Relaxed structures: WSTe

Sheets with different numbers of (0001) layers were taken from layered WSTe, stacked as in the bulk. Indices refer to the conventional cell of the ordered crystal (R3m). Each sheet stands free in vacuum, and its atoms and in-plane lattice relaxed.

WSTe (R3m), relaxed in HSE06+D3 (VASP):
{"group": "R3m", "cell": {"a": 3.313, "c": 40.434}, "sites": [["S", "3a", 0, 0, 0.288], ["S", "3a", 0, 0, 0.878], ["Te", "3a", 0, 0, 0.3711], ["Te", "3a", 0, 0, 0.7948], ["W", "3a", 0, 0, 0.5083], ["W", "3a", 0, 0, 0.9911]]}

WSTe (R3m), relaxed in rVV10 (VASP):
{"group": "R3m", "cell": {"a": 3.408, "c": 40.317}, "sites": [["S", "3a", 0, 0, 0.1201], ["S", "3a", 0, 0, 0.7139], ["Te", "3a", 0, 0, 0.205], ["Te", "3a", 0, 0, 0.629], ["W", "3a", 0, 0, 0.0102], ["W", "3a", 0, 0, 0.4904]]}

WSTe (R3m), relaxed in PBEsol+D3(BJ)+SOC (our DFT code):
{"group": "R3m", "cell": {"a": 3.277, "c": 37.737}, "sites": [["S", "3a", 0, 0, 0.284], ["S", "3a", 0, 0, 0.8819], ["Te", "3a", 0, 0, 0.374], ["Te", "3a", 0, 0, 0.7919], ["W", "3a", 0, 0, 0.5094], ["W", "3a", 0, 0, 0.99]]}

WSTe (R3m), relaxed in r2SCAN+rVV10+SOC (our DFT code):
{"group": "R3m", "cell": {"a": 3.348, "c": 40.304}, "sites": [["S", "3a", 0, 0, 0.121], ["S", "3a", 0, 0, 0.713], ["Te", "3a", 0, 0, 0.2046], ["Te", "3a", 0, 0, 0.6294], ["W", "3a", 0, 0, 0.0097], ["W", "3a", 0, 0, 0.4909]]}

WSTe (R3m), relaxed in LDA (SIESTA):
{"group": "R3m", "cell": {"a": 3.32, "c": 38.701}, "sites": [["S", "3a", 0, 0, 0.1187], ["S", "3a", 0, 0, 0.7153], ["Te", "3a", 0, 0, 0.2064], ["Te", "3a", 0, 0, 0.6277], ["W", "3a", 0, 0, 0.0106], ["W", "3a", 0, 0, 0.4901]]}

A sheet of WSTe (R3m), 1 layer, relaxed in HSE06+D3 (VASP):
3
Lattice="3.3156 0 0 -1.6578 2.8714 0 0 0 16.4198" pbc="T T F"
Te 0 1.914 6.531
W 1.658 0.957 8.422
S 0 1.914 9.897

A sheet of WSTe (R3m), 1 layer, relaxed in rVV10 (VASP):
3
Lattice="3.4029 0 0 -1.7015 2.947 0 0 0 16.4198" pbc="T T F"
Te 0 1.965 6.496
W 1.701 0.982 8.429
S 0 1.965 9.924

A sheet of WSTe (R3m), 1 layer, relaxed in PBEsol+D3(BJ)+SOC (our DFT code):
3
Lattice="3.283 0 0 -1.6415 2.8431 0 0 0 16.4198" pbc="T T F"
Te 0 1.895 6.51
W 1.641 0.948 8.426
S 0 1.895 9.913

A sheet of WSTe (R3m), 1 layer, relaxed in r2SCAN+rVV10+SOC (our DFT code):
3
Lattice="3.3455 0 0 -1.6728 2.8973 0 0 0 16.4198" pbc="T T F"
Te 0 1.932 6.528
W 1.673 0.966 8.423
S 0 1.932 9.899

A sheet of WSTe (R3m), 1 layer, relaxed in LDA (SIESTA):
3
Lattice="3.3164 0 0 -1.6582 2.8721 0 0 0 16.4198" pbc="T T F"
Te 0 1.915 6.511
W 1.658 0.957 8.433
S 0 1.915 9.906

A sheet of WSTe (R3m), 2 layers, relaxed in HSE06+D3 (VASP):
6
Lattice="3.3154 0 0 -1.6577 2.8712 0 0 0 22.785" pbc="T T F"
Te 0 1.914 6.456
W 1.658 0.957 8.346
S 0 1.914 9.819
S 0 0 12.967
W 0 1.914 14.44
Te 0 0 16.33

A sheet of WSTe (R3m), 2 layers, relaxed in rVV10 (VASP):
6
Lattice="3.4061 0 0 -1.703 2.9498 0 0 0 22.785" pbc="T T F"
Te 0 1.967 6.49
W 1.703 0.983 8.422
S 0 1.967 9.914
S 0 0 12.872
W 0 1.967 14.365
Te 0 0 16.296

A sheet of WSTe (R3m), 2 layers, relaxed in r2SCAN+D3(BJ) (our DFT code):
6
Lattice="3.3474 0 0 -1.6737 2.899 0 0 0 22.785" pbc="T T F"
Te 0 1.933 6.532
W 1.674 0.966 8.425
S 0 1.933 9.897
S 0 0 12.889
W 0 1.933 14.361
Te 0 0 16.254

A sheet of WSTe (R3m), 2 layers, relaxed in PBEsol+D3(BJ)+SOC (our DFT code):
6
Lattice="3.2819 0 0 -1.641 2.8422 0 0 0 22.785" pbc="T T F"
Te 0 1.895 6.677
W 1.641 0.947 8.592
S 0 1.895 10.073
S 0 0 12.712
W 0 1.895 14.195
Te 0 0 16.109

A sheet of WSTe (R3m), 2 layers, relaxed in r2SCAN+rVV10+SOC (our DFT code):
6
Lattice="3.3477 0 0 -1.6738 2.8992 0 0 0 22.785" pbc="T T F"
Te 0 1.933 6.512
W 1.674 0.966 8.406
S 0 1.933 9.88
S 0 0 12.906
W 0 1.933 14.381
Te 0 0 16.274

A sheet of WSTe (R3m), 2 layers, relaxed in LDA (SIESTA):
6
Lattice="3.3196 0 0 -1.6598 2.8749 0 0 0 22.785" pbc="T T F"
Te 0 1.917 6.653
W 1.66 0.958 8.573
S 0 1.917 10.043
S 0 0 12.743
W 0 1.917 14.213
Te 0 0 16.133

A sheet of WSTe (R3m), 4 layers, relaxed in HSE06+D3 (VASP):
12
Lattice="3.3141 0 0 -1.657 2.8701 0 0 0 36.2156" pbc="T T F"
Te 0 1.913 6.402
W 1.657 0.957 8.293
S 0 1.913 9.765
S 0 0 12.909
W 0 1.913 14.382
Te 0 0 16.271
Te 1.657 0.957 19.944
W 0 0 21.835
S 1.657 0.957 23.307
S 0 1.913 26.453
W 1.657 0.957 27.925
Te 0 1.913 29.816

A sheet of WSTe (R3m), 4 layers, relaxed in rVV10 (VASP):
12
Lattice="3.4068 0 0 -1.7034 2.9504 0 0 0 36.2156" pbc="T T F"
Te 0 1.967 6.47
W 1.703 0.983 8.402
S 0 1.967 9.893
S 0 0 12.847
W 0 1.967 14.341
Te 0 0 16.273
Te 1.703 0.983 19.943
W 0 0 21.878
S 1.703 0.983 23.369
S 0 1.967 26.322
W 1.703 0.983 27.816
Te 0 1.967 29.747

A sheet of WSTe (R3m), 4 layers, relaxed in r2SCAN+D3(BJ) (our DFT code):
12
Lattice="3.3463 0 0 -1.6732 2.898 0 0 0 36.2156" pbc="T T F"
Te 0 1.932 6.567
W 1.673 0.966 8.461
S 0 1.932 9.933
S 0 0 12.917
W 0 1.932 14.39
Te 0 0 16.282
Te 1.673 0.966 19.933
W 0 0 21.828
S 1.673 0.966 23.299
S 0 1.932 26.284
W 1.673 0.966 27.757
Te 0 1.932 29.65

A sheet of WSTe (R3m), 4 layers, relaxed in r2SCAN+rVV10+SOC (our DFT code):
12
Lattice="3.3477 0 0 -1.6739 2.8992 0 0 0 36.2156" pbc="T T F"
Te 0 1.933 6.506
W 1.674 0.966 8.401
S 0 1.933 9.875
S 0 0 12.894
W 0 1.933 14.369
Te 0 0 16.263
Te 1.674 0.966 19.953
W 0 0 21.85
S 1.674 0.966 23.324
S 0 1.933 26.341
W 1.674 0.966 27.816
Te 0 1.933 29.71

A sheet of WSTe (R3m), 4 layers, relaxed in LDA (SIESTA):
12
Lattice="3.3197 0 0 -1.6599 2.875 0 0 0 36.2156" pbc="T T F"
Te 0 1.917 6.909
W 1.66 0.958 8.83
S 0 1.917 10.3
S 0 0 13.013
W 0 1.917 14.485
Te 0 0 16.403
Te 1.66 0.958 19.808
W 0 0 21.731
S 1.66 0.958 23.202
S 0 1.917 25.919
W 1.66 0.958 27.39
Te 0 1.917 29.31
